Relaxed structures: Ag5In4Sn

Biaxial strain was applied to Ag5In4Sn in the (010) plane. Positive strain is tensile. Indices refer to the conventional cell of the ordered crystal (Cm). The atoms and the rest of the lattice relaxed, so that the only stress is the imposed one.

Ag5In4Sn (Cm), relaxed in r2SCAN (VASP):
{"group": "Cm", "cell": {"a": 19.436, "b": 3.089, "c": 7.196, "beta": 92.01}, "sites": [["Ag", "2a", 0.1405, 0, 0.8233], ["Ag", "2a", 0.2016, 0.5, 0.5275], ["Ag", "2a", 0.2873, 0, 0.7862], ["Ag", "2a", 0.3129, 0, 0.3825], ["Ag", "2a", 0.4658, 0, 0.2921], ["In", "2a", 0.0221, 0.5, 0.9273], ["In", "2a", 0.0794, 0, 0.4408], ["In", "2a", 0.2058, 0.5, 0.125], ["In", "2a", 0.3695, 0.5, 0.0627], ["Sn", "2a", 0.4151, 0.5, 0.6326]]}

Ag5In4Sn (Cm), relaxed in PBEsol (VASP):
{"group": "Cm", "cell": {"a": 19.151, "b": 3.08, "c": 7.07, "beta": 91.93}, "sites": [["Ag", "2a", 0.1401, 0, 0.8204], ["Ag", "2a", 0.2025, 0.5, 0.5279], ["Ag", "2a", 0.2874, 0, 0.7892], ["Ag", "2a", 0.3126, 0, 0.3812], ["Ag", "2a", 0.4655, 0, 0.296], ["In", "2a", 0.0229, 0.5, 0.9298], ["In", "2a", 0.0804, 0, 0.4362], ["In", "2a", 0.2046, 0.5, 0.1235], ["In", "2a", 0.3698, 0.5, 0.0641], ["Sn", "2a", 0.4142, 0.5, 0.6317]]}

Ag5In4Sn (Cm), -2% biaxial strain in the (010) plane, relaxed in r2SCAN (VASP):
{"group": "Cm", "cell": {"a": 19.045, "b": 3.185, "c": 7.053, "beta": 91.96}, "sites": [["Ag", "2a", 0.1387, 0, 0.8188], ["Ag", "2a", 0.2025, 0.5, 0.529], ["Ag", "2a", 0.2868, 0, 0.793], ["Ag", "2a", 0.3124, 0, 0.3837], ["Ag", "2a", 0.4661, 0, 0.2975], ["In", "2a", 0.0233, 0.5, 0.9304], ["In", "2a", 0.0824, 0, 0.424], ["In", "2a", 0.204, 0.5, 0.12], ["In", "2a", 0.3696, 0.5, 0.0686], ["Sn", "2a", 0.4142, 0.5, 0.6351]]}

Ag5In4Sn (Cm), -2% biaxial strain in the (010) plane, relaxed in PBEsol (VASP):
{"group": "Cm", "cell": {"a": 18.77, "b": 3.187, "c": 6.927, "beta": 91.92}, "sites": [["Ag", "2a", 0.1377, 0, 0.8143], ["Ag", "2a", 0.2035, 0.5, 0.5313], ["Ag", "2a", 0.2868, 0, 0.7971], ["Ag", "2a", 0.3117, 0, 0.3829], ["Ag", "2a", 0.4654, 0, 0.3039], ["In", "2a", 0.0242, 0.5, 0.9355], ["In", "2a", 0.0845, 0, 0.4118], ["In", "2a", 0.2027, 0.5, 0.1177], ["In", "2a", 0.3699, 0.5, 0.071], ["Sn", "2a", 0.4136, 0.5, 0.6347]]}

Ag5In4Sn (Cm), -1% biaxial strain in the (010) plane, relaxed in r2SCAN (VASP):
{"group": "Cm", "cell": {"a": 19.239, "b": 3.13, "c": 7.125, "beta": 91.96}, "sites": [["Ag", "2a", 0.1396, 0, 0.8212], ["Ag", "2a", 0.2019, 0.5, 0.527], ["Ag", "2a", 0.2869, 0, 0.7895], ["Ag", "2a", 0.3128, 0, 0.383], ["Ag", "2a", 0.466, 0, 0.2947], ["In", "2a", 0.0226, 0.5, 0.9288], ["In", "2a", 0.0804, 0, 0.4351], ["In", "2a", 0.2054, 0.5, 0.1218], ["In", "2a", 0.3699, 0.5, 0.0652], ["Sn", "2a", 0.4145, 0.5, 0.6337]]}

Ag5In4Sn (Cm), -1% biaxial strain in the (010) plane, relaxed in PBEsol (VASP):
{"group": "Cm", "cell": {"a": 18.962, "b": 3.129, "c": 6.998, "beta": 91.92}, "sites": [["Ag", "2a", 0.139, 0, 0.8174], ["Ag", "2a", 0.2029, 0.5, 0.5284], ["Ag", "2a", 0.287, 0, 0.7927], ["Ag", "2a", 0.3123, 0, 0.3821], ["Ag", "2a", 0.4655, 0, 0.2994], ["In", "2a", 0.0237, 0.5, 0.9327], ["In", "2a", 0.0821, 0, 0.4261], ["In", "2a", 0.2038, 0.5, 0.1204], ["In", "2a", 0.3698, 0.5, 0.0672], ["Sn", "2a", 0.4139, 0.5, 0.6335]]}

Ag5In4Sn (Cm), +1% biaxial strain in the (010) plane, relaxed in r2SCAN (VASP):
{"group": "Cm", "cell": {"a": 19.628, "b": 3.058, "c": 7.269, "beta": 91.96}, "sites": [["Ag", "2a", 0.1415, 0, 0.8248], ["Ag", "2a", 0.2013, 0.5, 0.5284], ["Ag", "2a", 0.2878, 0, 0.7827], ["Ag", "2a", 0.3128, 0, 0.3828], ["Ag", "2a", 0.4654, 0, 0.2898], ["In", "2a", 0.0221, 0.5, 0.9254], ["In", "2a", 0.0788, 0, 0.4445], ["In", "2a", 0.2058, 0.5, 0.1282], ["In", "2a", 0.3686, 0.5, 0.061], ["Sn", "2a", 0.4158, 0.5, 0.6324]]}

Ag5In4Sn (Cm), +1% biaxial strain in the (010) plane, relaxed in PBEsol (VASP):
{"group": "Cm", "cell": {"a": 19.345, "b": 3.043, "c": 7.139, "beta": 91.92}, "sites": [["Ag", "2a", 0.141, 0, 0.8216], ["Ag", "2a", 0.2023, 0.5, 0.5277], ["Ag", "2a", 0.2877, 0, 0.7859], ["Ag", "2a", 0.313, 0, 0.3818], ["Ag", "2a", 0.4652, 0, 0.2935], ["In", "2a", 0.0227, 0.5, 0.9283], ["In", "2a", 0.0796, 0, 0.4407], ["In", "2a", 0.2048, 0.5, 0.1261], ["In", "2a", 0.3689, 0.5, 0.0624], ["Sn", "2a", 0.4149, 0.5, 0.6319]]}

Ag5In4Sn (Cm), +2% biaxial strain in the (010) plane, relaxed in r2SCAN (VASP):
{"group": "Cm", "cell": {"a": 19.822, "b": 3.037, "c": 7.341, "beta": 91.96}, "sites": [["Ag", "2a", 0.1425, 0, 0.8256], ["Ag", "2a", 0.2011, 0.5, 0.5289], ["Ag", "2a", 0.2883, 0, 0.7794], ["Ag", "2a", 0.3125, 0, 0.383], ["Ag", "2a", 0.4653, 0, 0.2881], ["In", "2a", 0.0223, 0.5, 0.9243], ["In", "2a", 0.0783, 0, 0.4477], ["In", "2a", 0.2058, 0.5, 0.1304], ["In", "2a", 0.3678, 0.5, 0.0602], ["Sn", "2a", 0.4161, 0.5, 0.6323]]}

Ag5In4Sn (Cm), +2% biaxial strain in the (010) plane, relaxed in PBEsol (VASP):
{"group": "Cm", "cell": {"a": 19.537, "b": 3.018, "c": 7.21, "beta": 91.92}, "sites": [["Ag", "2a", 0.142, 0, 0.8228], ["Ag", "2a", 0.202, 0.5, 0.5279], ["Ag", "2a", 0.288, 0, 0.7825], ["Ag", "2a", 0.3128, 0, 0.382], ["Ag", "2a", 0.465, 0, 0.2916], ["In", "2a", 0.0229, 0.5, 0.9269], ["In", "2a", 0.079, 0, 0.4448], ["In", "2a", 0.2049, 0.5, 0.1284], ["In", "2a", 0.368, 0.5, 0.0612], ["Sn", "2a", 0.4152, 0.5, 0.6318]]}

Ag5In4Sn (Cm), +2% biaxial strain in the (010) plane, other dimensions held, relaxed in r2SCAN (VASP):
{"group": "Cm", "cell": {"a": 19.822, "b": 3.088, "c": 7.341, "beta": 91.96}, "sites": [["Ag", "2a", 0.1425, 0, 0.8257], ["Ag", "2a", 0.201, 0.5, 0.5291], ["Ag", "2a", 0.2881, 0, 0.7805], ["Ag", "2a", 0.3122, 0, 0.3836], ["Ag", "2a", 0.4655, 0, 0.2883], ["In", "2a", 0.0224, 0.5, 0.9237], ["In", "2a", 0.0781, 0, 0.4478], ["In", "2a", 0.2064, 0.5, 0.1288], ["In", "2a", 0.3685, 0.5, 0.0613], ["Sn", "2a", 0.4153, 0.5, 0.6312]]}

Ag5In4Sn (Cm), +2% biaxial strain in the (010) plane, other dimensions held, relaxed in PBEsol (VASP):
{"group": "Cm", "cell": {"a": 19.537, "b": 3.08, "c": 7.21, "beta": 91.92}, "sites": [["Ag", "2a", 0.142, 0, 0.8225], ["Ag", "2a", 0.2022, 0.5, 0.5286], ["Ag", "2a", 0.2879, 0, 0.7844], ["Ag", "2a", 0.3123, 0, 0.3818], ["Ag", "2a", 0.4653, 0, 0.2926], ["In", "2a", 0.023, 0.5, 0.9266], ["In", "2a", 0.0792, 0, 0.4443], ["In", "2a", 0.2053, 0.5, 0.1267], ["In", "2a", 0.3689, 0.5, 0.0628], ["Sn", "2a", 0.4139, 0.5, 0.6296]]}
